Relaxed structures: InAlAsSb

Hydrostatic pressure was applied to InAlAsSb. The atoms and the lattice relaxed at each pressure.

InAlAsSb (R3m), at 0.5 GPa, relaxed in PBE (GPAW):
{"group": "R3m", "cell": {"a": 4.369, "c": 21.295}, "sites": [["Al", "3a", 0, 0, 0.9955], ["As", "3a", 0, 0, 0.8794], ["In", "3a", 0, 0, 0.5044], ["Sb", "3a", 0, 0, 0.3707]]}

InAlAsSb (R3m), at 1 GPa, relaxed in PBE (GPAW):
{"group": "R3m", "cell": {"a": 4.356, "c": 21.228}, "sites": [["Al", "3a", 0, 0, 0.9955], ["As", "3a", 0, 0, 0.8794], ["In", "3a", 0, 0, 0.5043], ["Sb", "3a", 0, 0, 0.3708]]}

InAlAsSb (R3m), at 2 GPa, relaxed in PBE (GPAW):
{"group": "R3m", "cell": {"a": 4.33, "c": 21.103}, "sites": [["Al", "3a", 0, 0, 0.9956], ["As", "3a", 0, 0, 0.8793], ["In", "3a", 0, 0, 0.5043], ["Sb", "3a", 0, 0, 0.3708]]}
